Relaxed structures: LaNiO3

In LaNiO3, a fraction x of the Ni atoms was replaced by Cr. Every composition used one cell of 10 atoms with 2 of these sites, and the atoms and the lattice relaxed.

LaNiO3 (R-3c), spin-polarized, relaxed in r2SCAN (VASP):
{"group": "R-3c", "cell": {"a": 5.465, "c": 13.069}, "sites": [["La", "6a", 0, 0, 0.25], ["Ni", "6b", 0, 0, 0], ["O", "18e", 0, 0.4454, 0.25]]}

La2CrNiO6 (R-3), spin-polarized, relaxed in r2SCAN (VASP):
{"group": "R-3", "cell": {"a": 5.528, "c": 13.193}, "sites": [["Cr", "3a", 0, 0, 0], ["La", "6c", 0, 0, 0.2501], ["Ni", "3b", 0, 0, 0.5], ["O", "18f", 0.009, 0.5688, 0.7488]]}

LaCrO3 (R-3c), spin-polarized, not the ground state, relaxed in r2SCAN (VASP):
{"group": "R-3c", "cell": {"a": 5.552, "c": 13.28}, "sites": [["Cr", "6b", 0, 0, 0], ["La", "6a", 0, 0, 0.25], ["O", "18e", 0, 0.4331, 0.25]]}
